Relaxed structures: TiV3Mn4

The Ti and V atoms of TiV3Mn4 were arranged in different patterns on the sites that they share. All patterns used one cell of 16 atoms with 8 of these sites, and the atoms and the lattice relaxed.

TiV3Mn4 (Pmmm), spin-polarized, relaxed in PBEsol (Quantum ESPRESSO):
{"group": "Pmmm", "cell": {"a": 2.858, "b": 4.058, "c": 8.078}, "sites": [["Mn", "1f", 0.5, 0.5, 0], ["Mn", "1h", 0.5, 0.5, 0.5], ["Mn", "2s", 0.5, 0, 0.258], ["Ti", "1a", 0, 0, 0], ["V", "1c", 0, 0, 0.5], ["V", "2r", 0, 0.5, 0.2521]]}
